Relaxed structures: TiRu2Al

In TiRu2Al, one Al atom in 8 was replaced by Ga or Cd. All runs used one cell of 32 atoms, in which the atoms and the lattice relaxed.

Ga substituting for Al in TiRu2Al (Fm-3m), 1 in 8, relaxed in LDA (VASP):
{"group": "Fm-3m", "cell": {"a": 11.969}, "sites": [["Al", "4b", 0, 0, 0.5], ["Al", "24d", 0, 0.25, 0.25], ["Ga", "4a", 0, 0, 0], ["Ru", "32f", 0.1249, 0.1249, 0.3751], ["Ru", "32f", 0.1253, 0.1253, 0.1253], ["Ti", "8c", 0.25, 0.25, 0.25], ["Ti", "24e", 0, 0, 0.2498]]}

Cd substituting for Al in TiRu2Al (Fm-3m), 1 in 8, relaxed in LDA (VASP):
{"group": "Fm-3m", "cell": {"a": 12.017}, "sites": [["Al", "4b", 0, 0, 0.5], ["Al", "24d", 0, 0.25, 0.25], ["Cd", "4a", 0, 0, 0], ["Ru", "32f", 0.1247, 0.1247, 0.3753], ["Ru", "32f", 0.1283, 0.1283, 0.1283], ["Ti", "8c", 0.25, 0.25, 0.25], ["Ti", "24e", 0, 0, 0.2512]]}
